Relaxed structures: Sc6Zr2Ag

The outermost plane of Sc on both faces of a (10-10) film of Sc6Zr2Ag was replaced by Y, Lu or Hf. The film has 18 atoms in its cell. They relaxed, at the in-plane lattice that an earlier step gave it.

A (10-10) film of Sc6Zr2Ag, about 15 Å thick (on the ordered crystal's own axes), relaxed in PBEsol:
18
Lattice="8.4084 0 0 0 3.2668 0 0 0 25.8407" pbc="T T F"
Sc 2.499 1.633 6.548
Zr 8.369 0 6.823
Sc 5.283 0 7.515
Sc 1.833 0 9.202
Sc 7.463 1.633 9.255
Ag 4.159 1.633 9.392
Sc 5.491 0 11.349
Zr 0.067 0 11.704
Sc 2.673 1.633 12.032
Sc 6.877 1.633 13.809
Zr 4.271 0 14.137
Sc 1.286 0 14.492
Ag 8.364 1.633 16.448
Sc 6.038 0 16.639
Sc 3.258 1.633 16.586
Sc 1.079 0 18.326
Zr 4.165 0 19.018
Sc 6.704 1.633 19.292

A (10-10) film of Sc6Zr2Ag, about 15 Å thick (on the ordered crystal's own axes), relaxed in r2SCAN:
18
Lattice="8.4084 0 0 0 3.2668 0 0 0 25.8407" pbc="T T F"
Sc 2.5 1.633 6.357
Zr 8.357 0 6.658
Sc 5.237 0 7.396
Sc 1.853 0 9.081
Sc 7.448 1.633 9.16
Ag 4.182 1.633 9.339
Sc 5.496 0 11.337
Zr 0.078 0 11.654
Sc 2.687 1.633 12.003
Sc 6.891 1.633 13.838
Zr 4.282 0 14.187
Sc 1.292 0 14.503
Ag 8.386 1.633 16.501
Sc 3.244 1.633 16.681
Sc 6.057 0 16.76
Sc 1.032 0 18.445
Zr 4.153 0 19.183
Sc 6.704 1.633 19.484

A (10-10) film of Sc6Zr2Ag, about 15 Å thick (on the ordered crystal's own axes), with Y for the outermost Sc, relaxed in PBEsol:
18
Lattice="8.4084 0 0 0 3.2668 0 0 0 25.7438" pbc="T T F"
Y 2.522 1.633 6.285
Zr 8.301 0 6.765
Sc 5.276 0 7.504
Sc 1.835 0 9.12
Sc 7.469 1.633 9.217
Ag 4.155 1.633 9.373
Sc 5.508 0 11.309
Zr 0.084 0 11.654
Sc 2.687 1.633 11.975
Sc 6.891 1.633 13.769
Zr 4.288 0 14.09
Sc 1.304 0 14.435
Ag 8.359 1.633 16.371
Sc 3.265 1.633 16.527
Sc 6.039 0 16.624
Sc 1.072 0 18.24
Zr 4.097 0 18.979
Y 6.727 1.633 19.459

A (10-10) film of Sc6Zr2Ag, about 15 Å thick (on the ordered crystal's own axes), with Y for the outermost Sc, relaxed in r2SCAN:
18
Lattice="8.4084 0 0 0 3.2668 0 0 0 25.7438" pbc="T T F"
Y 2.518 1.633 6.093
Zr 8.283 0 6.605
Sc 5.243 0 7.393
Sc 1.854 0 9.004
Sc 7.458 1.633 9.126
Ag 4.175 1.633 9.318
Sc 5.513 0 11.293
Zr 0.094 0 11.608
Sc 2.699 1.633 11.948
Sc 6.904 1.633 13.796
Zr 4.299 0 14.135
Sc 1.309 0 14.45
Ag 8.379 1.633 16.426
Sc 3.253 1.633 16.617
Sc 6.058 0 16.74
Sc 1.039 0 18.351
Zr 4.079 0 19.139
Y 6.722 1.633 19.651

A (10-10) film of Sc6Zr2Ag, about 15 Å thick (on the ordered crystal's own axes), with Lu for the outermost Sc, relaxed in PBEsol:
18
Lattice="8.4084 0 0 0 3.2668 0 0 0 25.7438" pbc="T T F"
Lu 2.532 1.633 6.377
Zr 8.333 0 6.768
Sc 5.279 0 7.475
Sc 1.831 0 9.133
Sc 7.461 1.633 9.211
Ag 4.159 1.633 9.357
Sc 5.495 0 11.307
Zr 0.071 0 11.654
Sc 2.677 1.633 11.977
Sc 6.881 1.633 13.766
Zr 4.275 0 14.09
Sc 1.291 0 14.436
Ag 8.363 1.633 16.387
Sc 3.256 1.633 16.533
Sc 6.035 0 16.611
Sc 1.075 0 18.269
Zr 4.129 0 18.976
Lu 6.736 1.633 19.367

A (10-10) film of Sc6Zr2Ag, about 15 Å thick (on the ordered crystal's own axes), with Lu for the outermost Sc, relaxed in r2SCAN:
18
Lattice="8.4084 0 0 0 3.2668 0 0 0 25.7438" pbc="T T F"
Lu 2.524 1.633 6.19
Zr 8.319 0 6.607
Sc 5.238 0 7.358
Sc 1.851 0 9.014
Sc 7.447 1.633 9.119
Ag 4.18 1.633 9.302
Sc 5.502 0 11.293
Zr 0.084 0 11.606
Sc 2.691 1.633 11.95
Sc 6.896 1.633 13.794
Zr 4.288 0 14.138
Sc 1.298 0 14.45
Ag 8.384 1.633 16.442
Sc 3.243 1.633 16.625
Sc 6.056 0 16.729
Sc 1.034 0 18.386
Zr 4.115 0 19.137
Lu 6.729 1.633 19.554

A (10-10) film of Sc6Zr2Ag, about 15 Å thick (on the ordered crystal's own axes), with Hf for the outermost Sc, relaxed in PBEsol:
18
Lattice="8.4084 0 0 0 3.2668 0 0 0 25.7438" pbc="T T F"
Hf 2.497 1.633 6.526
Zr 0.043 0 6.735
Sc 5.164 0 7.317
Sc 1.863 0 9.164
Sc 7.439 1.633 9.169
Ag 4.192 1.633 9.324
Sc 5.484 0 11.311
Zr 0.062 0 11.627
Sc 2.685 1.633 11.993
Sc 6.889 1.633 13.751
Zr 4.266 0 14.117
Sc 1.28 0 14.433
Ag 8.397 1.633 16.42
Sc 6.067 0 16.58
Sc 3.235 1.633 16.575
Sc 0.96 0 18.427
Zr 4.247 0 19.009
Hf 6.701 1.633 19.217

A (10-10) film of Sc6Zr2Ag, about 15 Å thick (on the ordered crystal's own axes), with Hf for the outermost Sc, relaxed in r2SCAN:
18
Lattice="8.4084 0 0 0 3.2668 0 0 0 25.7438" pbc="T T F"
Hf 2.49 1.633 6.332
Zr 0.034 0 6.592
Sc 5.127 0 7.188
Sc 1.884 0 9.054
Sc 7.429 1.633 9.084
Ag 4.219 1.633 9.255
Sc 5.485 0 11.291
Zr 0.07 0 11.585
Sc 2.692 1.633 11.962
Sc 6.896 1.633 13.781
Zr 4.274 0 14.159
Sc 1.28 0 14.452
Ag 0.015 1.633 16.489
Sc 6.088 0 16.689
Sc 3.225 1.633 16.659
Sc 0.923 0 18.556
Zr 4.238 0 19.152
Hf 6.694 1.633 19.412
